Relaxed structures: PdBiAs

Films of PdBiAs with (001) faces were cut to different thicknesses. Each has the bulk's composition, and bare surfaces. Indices refer to the conventional cell of the ordered crystal (P213). The in-plane lattice was held at the bulk's, and all atoms relaxed.

PdBiAs (P213), relaxed in PBEsol:
{"group": "P2_13", "cell": {"a": 6.35}, "sites": [["As", "4a", 0.1249, 0.8751, 0.3751], ["Bi", "4a", 0.127, 0.627, 0.873], ["Pd", "4a", 0.0207, 0.0207, 0.0207]]}

The (001) surface of PdBiAs (P213), 6.3 Å film, relaxed in r2SCAN:
12
Lattice="6.4048 0 0 0 6.4048 0 0 0 17.7845" pbc="T T F"
Bi 4.636 3.936 6.619
As 5.919 1.166 7.088
Bi 1.323 5.483 7.163
Pd 3.801 0.011 7.647
As 2.794 2.309 7.91
Pd 0.351 3.107 8.383
Pd 6.054 6.309 9.401
As 3.611 5.512 9.875
Pd 2.604 3.214 10.137
Bi 5.082 2.281 10.622
As 0.486 4.368 10.696
Bi 1.769 0.734 11.165

The (001) surface of PdBiAs (P213), 6.3 Å film, relaxed in PBEsol:
12
Lattice="6.3499 0 0 0 6.3499 0 0 0 17.7845" pbc="T T F"
Bi 4.678 3.938 6.655
As 5.893 1.17 7.039
Bi 1.354 5.387 7.206
Pd 3.797 0.041 7.655
As 2.787 2.301 7.908
Pd 0.36 3.037 8.446
Pd 5.99 6.212 9.339
As 3.563 5.476 9.877
Pd 2.553 3.216 10.13
Bi 4.996 2.212 10.579
As 0.457 4.345 10.745
Bi 1.672 0.763 11.13

The (001) surface of PdBiAs (P213), 9.5 Å film, relaxed in r2SCAN:
18
Lattice="6.4048 0 0 0 6.4048 0 0 0 20.9589" pbc="T T F"
Bi 4.13 4.697 6.568
As 5.471 1.5 6.749
Pd 0.114 3.602 7.396
Pd 3.376 0.659 7.812
As 2.455 2.959 7.923
Bi 0.796 6.128 7.972
Bi 5.542 2.366 9.7
As 4.029 5.54 9.679
Pd 3.053 3.362 10.351
Pd 6.256 6.245 10.608
Bi 2.339 0.836 11.259
As 0.827 4.067 11.28
As 5.657 0.244 13.036
Bi 3.999 3.479 12.986
Pd 0.173 2.543 13.147
Pd 3.316 6.005 13.563
As 2.268 1.702 14.21
Bi 0.928 4.91 14.391

The (001) surface of PdBiAs (P213), 9.5 Å film, relaxed in PBEsol:
18
Lattice="6.3499 0 0 0 6.3499 0 0 0 20.9589" pbc="T T F"
Bi 4.112 4.785 6.598
As 5.41 1.58 6.735
Pd 0.104 3.658 7.434
Pd 3.366 0.769 7.892
As 2.417 3.034 7.925
Bi 0.807 6.171 7.993
Bi 5.481 2.349 9.693
As 4.015 5.472 9.65
Pd 3.005 3.338 10.341
Pd 6.18 6.187 10.618
Bi 2.306 0.826 11.265
As 0.84 4.053 11.309
As 5.592 0.141 13.034
Bi 3.982 3.354 12.966
Pd 0.191 2.406 13.067
Pd 3.279 5.867 13.525
As 2.235 1.595 14.224
Bi 0.937 4.74 14.361

The (001) surface of PdBiAs (P213), 12.7 Å film, relaxed in r2SCAN:
24
Lattice="6.4048 0 0 0 6.4048 0 0 0 24.1333" pbc="T T F"
Bi 4.158 4.401 6.557
As 5.522 1.203 6.832
Pd 0.136 3.326 7.381
Pd 3.406 0.345 7.817
As 2.473 2.656 7.903
Bi 0.85 5.815 8.017
Bi 5.57 2.093 9.714
As 4.082 5.257 9.7
Pd 3.06 3.076 10.339
Pd 6.34 6.004 10.653
Bi 2.471 0.514 11.211
As 0.821 3.738 11.248
As 5.584 0.535 12.885
Bi 3.934 3.716 12.922
Pd 0.065 2.802 13.48
Pd 3.345 6.278 13.795
As 2.323 2.055 14.434
Bi 0.834 5.295 14.419
Bi 5.555 2.613 16.116
As 3.932 5.858 16.231
Pd 2.999 3.548 16.316
Pd 6.269 0.124 16.752
As 0.883 4.405 17.302
Bi 2.246 1.199 17.577

The (001) surface of PdBiAs (P213), 12.7 Å film, relaxed in PBEsol:
24
Lattice="6.3499 0 0 0 6.3499 0 0 0 24.1333" pbc="T T F"
Bi 4.127 4.468 6.614
As 5.444 1.234 6.834
Pd 0.116 3.334 7.419
As 2.427 2.691 7.916
Pd 3.39 0.423 7.97
Bi 0.855 5.807 8.046
Bi 5.516 2.021 9.723
As 4.103 5.121 9.707
Pd 3.015 2.991 10.336
Pd 6.29 5.897 10.678
Bi 2.468 0.443 11.214
As 0.829 3.67 11.278
As 5.521 0.495 12.856
Bi 3.881 3.617 12.919
Pd 0.06 2.722 13.455
Pd 3.335 6.166 13.797
As 2.247 1.946 14.427
Bi 0.834 5.196 14.411
Bi 5.495 2.632 16.088
Pd 2.96 3.598 16.163
As 3.923 5.866 16.217
Pd 6.234 0.159 16.715
As 0.906 4.409 17.299
Bi 2.223 1.293 17.519
